Relaxed structures: Hf3Ge3N8

In Hf3Ge3N8, one N atom in 16 (next to 2 Ge and 2 Hf) was replaced by C or O. All runs used one cell of 28 atoms, in which the atoms and the lattice relaxed.

Hf3Ge3N8 (Imm2), relaxed in r2SCAN:
{"group": "Imm2", "cell": {"a": 5.953, "b": 6.238, "c": 9.033}, "sites": [["Ge", "2a", 0, 0, 0.4918], ["Ge", "4c", 0.2492, 0, 0.9022], ["Hf", "2b", 0, 0.5, 0.7653], ["Hf", "4d", 0, 0.2591, 0.1273], ["N", "4c", 0.241, 0.5, 0.0955], ["N", "4c", 0.245, 0, 0.1182], ["N", "4d", 0, 0.2068, 0.8825], ["N", "4d", 0, 0.2795, 0.3707]]}

Hf3Ge3N8 (Imm2), relaxed in r2SCAN+D3(BJ):
{"group": "Imm2", "cell": {"a": 5.942, "b": 6.221, "c": 8.988}, "sites": [["Ge", "2a", 0, 0, 0.4923], ["Ge", "4c", 0.249, 0, 0.9011], ["Hf", "2b", 0, 0.5, 0.7649], ["Hf", "4d", 0, 0.2587, 0.1275], ["N", "4c", 0.2414, 0.5, 0.097], ["N", "4c", 0.245, 0, 0.1177], ["N", "4d", 0, 0.207, 0.882], ["N", "4d", 0, 0.2787, 0.3712]]}

C substituting for N (next to 2 Ge and 2 Hf) in Hf3Ge3N8 (Imm2), 1 in 16, spin-polarized, relaxed in r2SCAN:
28
Lattice="-5.9843 0 0 0 -6.252 -0.0397 0 0.0577 9.0875" pbc="T T T"
N -4.554 -3.146 0.781
N -1.43 -3.146 0.781
N -4.536 -0.029 1.044
N -1.448 -0.029 1.044
Hf 0 -4.655 1.142
Hf 0 -1.653 1.136
Hf -2.992 -0.048 2.332
N 0 -4.52 3.351
C -2.992 -4.355 3.357
N 0 -1.783 3.361
N -2.992 -1.779 3.502
Ge -4.517 -3.115 3.713
Ge -1.467 -3.115 3.713
Ge 0 -6.162 4.442
N -4.429 -6.161 5.371
N -1.555 -6.161 5.371
Hf -2.992 -4.661 5.748
N -4.459 -3.059 5.653
N -1.525 -3.059 5.653
Hf -2.992 -1.428 5.652
Hf 0 -3.077 6.984
N -2.992 -4.823 7.884
N -2.992 -1.307 7.884
N 0 -4.926 7.996
N 0 -1.247 8.011
Ge -4.503 0.036 8.191
Ge -1.481 0.036 8.191
Ge -2.992 -3.066 8.965

C substituting for N (next to 2 Ge and 2 Hf) in Hf3Ge3N8 (Imm2), 1 in 16, spin-polarized, relaxed in PBEsol:
28
Lattice="-5.9867 0 0 0 -6.2335 -0.0367 0 0.0534 9.0505" pbc="T T T"
N -4.562 -3.134 0.785
N -1.425 -3.134 0.785
N -4.538 -0.025 1.043
N -1.449 -0.025 1.043
Hf 0 -4.642 1.144
Hf 0 -1.643 1.135
Hf -2.993 -0.044 2.324
N 0 -4.515 3.338
C -2.993 -4.352 3.357
N 0 -1.762 3.351
N -2.993 -1.774 3.488
Ge -4.517 -3.112 3.689
Ge -1.47 -3.112 3.689
Ge 0 -6.169 4.419
N -4.428 -6.148 5.358
N -1.559 -6.148 5.358
N -4.462 -3.049 5.637
N -1.525 -3.049 5.637
Hf -2.993 -1.437 5.64
Hf -2.993 -4.653 5.712
Hf 0 -3.071 6.958
N -2.993 -4.805 7.853
N -2.993 -1.316 7.854
N 0 -4.909 7.965
N 0 -1.247 7.977
Ge -4.504 0.037 8.143
Ge -1.482 0.037 8.143
Ge -2.993 -3.06 8.927

C substituting for N (next to 2 Ge and 2 Hf) in Hf3Ge3N8 (Imm2), 1 in 16, spin-polarized, relaxed in r2SCAN+D3(BJ):
28
Lattice="-5.9728 0 0 0 -6.2368 -0.0381 0 0.0555 9.0411" pbc="T T T"
N -4.545 -3.137 0.783
N -1.428 -3.137 0.783
N -4.528 -0.027 1.037
N -1.445 -0.027 1.037
Hf 0 -4.644 1.138
Hf 0 -1.646 1.132
Hf -2.986 -0.051 2.319
N 0 -4.507 3.339
C -2.986 -4.349 3.338
N 0 -1.769 3.35
N -2.986 -1.781 3.48
Ge -4.508 -3.11 3.69
Ge -1.465 -3.11 3.69
Ge 0 -6.157 4.421
N -4.423 -6.15 5.353
N -1.55 -6.15 5.353
N -4.45 -3.053 5.625
N -1.522 -3.053 5.625
Hf -2.986 -1.43 5.628
Hf -2.986 -4.652 5.717
Hf 0 -3.07 6.951
N -2.986 -4.811 7.847
N -2.986 -1.309 7.848
N 0 -4.915 7.951
N 0 -1.242 7.965
Ge -4.495 0.036 8.14
Ge -1.478 0.036 8.14
Ge -2.986 -3.059 8.92

O substituting for N (next to 2 Ge and 2 Hf) in Hf3Ge3N8 (Imm2), 1 in 16, relaxed in r2SCAN:
28
Lattice="-5.9552 0 0 0 -6.3066 0.0039 0 -0.0059 8.9718" pbc="T T T"
N -4.514 -3.16 0.933
N -1.441 -3.16 0.933
Hf 0 -4.667 1.141
Hf 0 -1.645 1.129
N -4.484 -0.004 1.095
N -1.471 -0.004 1.095
Hf -2.978 -0.039 2.426
N 0 -4.483 3.336
N 0 -1.729 3.333
O -2.978 -4.518 3.436
N -2.978 -1.949 3.392
Ge -4.526 -3.083 3.593
Ge -1.43 -3.083 3.593
Ge 0 -6.281 4.368
N -4.381 -0.005 5.253
N -1.574 -0.005 5.253
N -4.429 -3.169 5.527
N -1.526 -3.169 5.527
Hf -2.978 -4.796 5.673
Hf -2.978 -1.508 5.654
Hf 0 -3.166 6.865
N -2.978 -4.955 7.814
N -2.978 -1.378 7.82
N 0 -5.011 7.915
N 0 -1.316 7.913
Ge -4.458 -0.01 8.102
Ge -1.497 -0.01 8.102
Ge -2.978 -3.154 8.914

O substituting for N (next to 2 Ge and 2 Hf) in Hf3Ge3N8 (Imm2), 1 in 16, relaxed in PBEsol:
28
Lattice="-5.9868 0 0 0 -6.2539 0.0022 0 -0.0035 8.8832" pbc="T T T"
Ge -2.993 -3.125 0.023
Hf 0 -4.662 1.13
N -4.519 -3.14 1.089
N -1.468 -3.14 1.089
Hf 0 -1.615 1.107
N -4.514 -0.01 1.068
N -1.473 -0.01 1.068
Hf -2.993 -0.027 2.378
N 0 -4.505 3.299
N 0 -1.68 3.29
O -2.993 -4.481 3.393
N -2.993 -1.886 3.356
Ge -4.532 -3.056 3.45
Ge -1.455 -3.056 3.45
Ge 0 -6.223 4.344
N -4.411 -6.253 5.252
N -1.576 -6.253 5.252
N -4.442 -3.142 5.423
N -1.544 -3.142 5.423
Hf -2.993 -4.729 5.625
Hf -2.993 -1.507 5.59
Hf 0 -3.14 6.717
N 0 -4.937 7.827
N -2.993 -4.849 7.77
N -2.993 -1.42 7.77
N 0 -1.339 7.821
Ge -4.482 -0.01 7.974
Ge -1.505 -0.01 7.974

O substituting for N (next to 2 Ge and 2 Hf) in Hf3Ge3N8 (Imm2), 1 in 16, relaxed in r2SCAN+D3(BJ):
28
Lattice="-5.9453 0 0 0 -6.2879 0.003 0 -0.0046 8.9212" pbc="T T T"
N -4.501 -3.153 0.961
N -1.444 -3.153 0.961
Hf 0 -4.661 1.137
Hf 0 -1.637 1.124
N -4.477 -0.006 1.087
N -1.468 -0.006 1.087
Hf -2.973 -0.036 2.415
N 0 -4.479 3.319
N 0 -1.72 3.315
O -2.973 -4.496 3.412
N -2.973 -1.935 3.369
Ge -4.514 -3.074 3.55
Ge -1.432 -3.074 3.55
Ge 0 -6.26 4.34
N -4.375 -6.29 5.227
N -1.57 -6.29 5.227
N -4.42 -3.159 5.485
N -1.525 -3.159 5.485
Hf -2.973 -4.776 5.644
Hf -2.973 -1.505 5.619
Hf 0 -3.156 6.812
N -2.973 -4.93 7.781
N -2.973 -1.38 7.785
N 0 -4.993 7.865
N 0 -1.315 7.863
Ge -4.451 -0.01 8.049
Ge -1.495 -0.01 8.049
Ge -2.973 -3.145 8.879
